Crystal record: La4Ti2Zn2BiAs3O4 (Fmm2)

La4Ti2Zn2BiAs3O4 was derived from La2TiZnSb2O2 (P-4m2) by replacing Sb by As, then replacing 25% of the As by Bi in an ordered pattern.

Our DFT code relaxed the cell in r2SCAN, with our DFT code's soft PAW datasets, plane waves to 500 eV, Gaussian smearing of 0.1 eV. That geometry also served for the hybrid HSE06 (our DFT code). A copy was also relaxed with PBEsol (our DFT code).

Computing times, on virtual CPUs of a shared AMD EPYC server
Method | k-points | One run
r2SCAN (our DFT code) | 6×6×6 | 2.2 min on 2 CPUs
r2SCAN (VASP) | 6×6×6 | not given
PBEsol (our DFT code) | 6×6×6 | 2.6 min on 1 CPU
r2SCAN+D3(BJ) (our DFT code) | 6×6×6 | 2.5 min on 1 CPU
HSE06 (our DFT code) | 6×6×6 | 1.8 min on 16 CPUs
HSEsol (our DFT code) | 6×6×6 | 1.9 min on 16 CPUs
PBEsol+DMFT (w2dynamics) | 6×6×6 | not given
One run is the wall time to compute the 16-atom cell from scratch, at fixed geometry with those k-points, plus any analysis of its bands, orbitals and charges, which differs between methods. DMFT's k-points and times are for primitive cells, which can have fewer atoms, and one run covers its bands and all the iterations of its loop.

HSE06 tends to make a metal's bands too wide and its moments too large, so a GGA is often nearer to measurement. The density of states is a broadened average over interpolated bands, and can be 20% or more from the value at the Fermi level itself.

Property | Method and value
Formation energy (eV/atom) | r2SCAN gives −2.051, PBEsol gives −1.883
Volume per atom (Å³) | r2SCAN gives 20.06, PBEsol gives 19.37
Density of states within 0.4 eV of E_F (states/eV per atom) | r2SCAN gives 0.49, HSE06 gives 0.34, PBEsol gives 0.53

It has no band gap in r2SCAN. It has none in HSE06 or HSEsol either. Dynamical mean-field theory (PBEsol+DMFT in w2dynamics; U = 4.6 eV and J = 0.57 eV on Ti d; a static U of 2 eV on As p and 8 eV on O p; no 4f states) describes the paramagnet at 600 K. Such results depend on U and J, and some true Mott insulators stay metals. The paramagnet is a Fermi liquid. It has a mass enhancement of 1.3 and no large unscreened d moment.

Its r2SCAN energy of mixing from La2TiZnAs2O2 and La2TiZnBi2O2 in the P-4m2 structure is +8 meV/atom.

The crystal is orthorhombic (Fmm2). Its primitive cell in POSCAR format:
La4Ti2Zn2BiAs3O4
1.0
-4.1266 0 -4.1333
-4.1266 0 4.1333
4.1266 9.41 0
O Ti Zn Bi As La
4 2 2 1 3 4
Direct
0.2461 0.7461 0.4927
0.7466 0.2466 0.4927
0.2468 0.2484 0.4952
0.7484 0.7468 0.4952
0.0198 0.9926 0.0124
0.4926 0.5198 0.0124
0.009 0.509 0.0127
0.5036 0.0036 0.0127
0.6602 0.1602 0.8203
0.1679 0.6679 0.8359
0.8354 0.8354 0.1709
0.3354 0.3354 0.1709
0.4334 0.9334 0.3668
0.9335 0.4335 0.3671
0.0606 0.0606 0.6212
0.5606 0.5606 0.6212